Crystal record: SnPbSi2O8 (P2/m)

This crystal was derived from SnGeSi2O8 (P2/m; itself made from SnO2 by substitution) by replacing Ge by Pb.

Method
Structure relaxed by r2SCAN in our DFT code. Also run on that structure: the hybrid HSE06 (our DFT code).

Computing times, on virtual CPUs of a shared AMD EPYC server
Method | k-points | One run
r2SCAN (our DFT code) | 6×8×3 | 55 s on 1 CPU
r2SCAN+rVV10 (our DFT code) | 6×8×3 | 23 s on 1 CPU
HSE06 (our DFT code) | 3×5×2 | 40 s on 1 CPU
PBE0 (VASP) | 3×5×2 | not given
One run is the wall time to compute the 12-atom cell from scratch, at fixed geometry with those k-points, plus any analysis of its bands, orbitals and charges, which differs between methods.

Spin-orbit coupling is left out of the properties listed below, though the crystal holds Pb. For the thermal conductivity, force constants were fitted to randomly displaced supercells, with k-meshes of their own, for the phonons' Boltzmann equation with three-phonon, four-phonon and isotope scattering. The crystal is perfect, ordered and at its 0 K volume, and conduction and scattering by electrons are left out. With r2SCAN or PBEsol, half of about 90 measured crystals came within a fifth and nine in ten within a factor of 2, not counting the softest and most anharmonic, for which no value is given. Heat that tunnels between modes is added, by Wigner's formula. Where vibrations are sensitive to thermal motion, as here, PBEsol has typically come out a sixth too low. A random alloy can conduct several times less than an ordered one, and tens of times less if its masses differ widely. A learned potential lacks long-range dipole forces, and is typically 10 to 25% from DFT.

Structure
Monoclinic, P2/m (No. 10), with a = 4.536 Å, b = 2.980 Å, c = 9.119 Å, β = 91.5°
O 2n (0.218, 1/2, 0.606), 2n (0.234, 1/2, 0.117), 2m (0.677, 0, 0.171), 2m (0.325, 0, 0.344)
Si 2n (0.503, 1/2, 0.257)
Pb 1a (0, 0, 0)
Sn 1c (0, 0, 1/2)

Properties
Band gap (eV): r2SCAN gives 1.48, HSE06 gives 2.57
Formation energy (eV/atom): r2SCAN gives −1.964
Volume per atom (Å³): r2SCAN gives 10.27
Mean lattice thermal conductivity at 300 K (W/(m K)): r2SCAN gives 11.6

In r2SCAN the gap is direct; the valence edge is mainly O p. BLYP in the program VASP disagrees on the band gap, giving 0.19 eV. Local-orbital LDA in the program SIESTA disagrees on the band gap, giving 0.67 eV.

Stability
At 0 K, r2SCAN finds no imaginary vibration at the zone centre.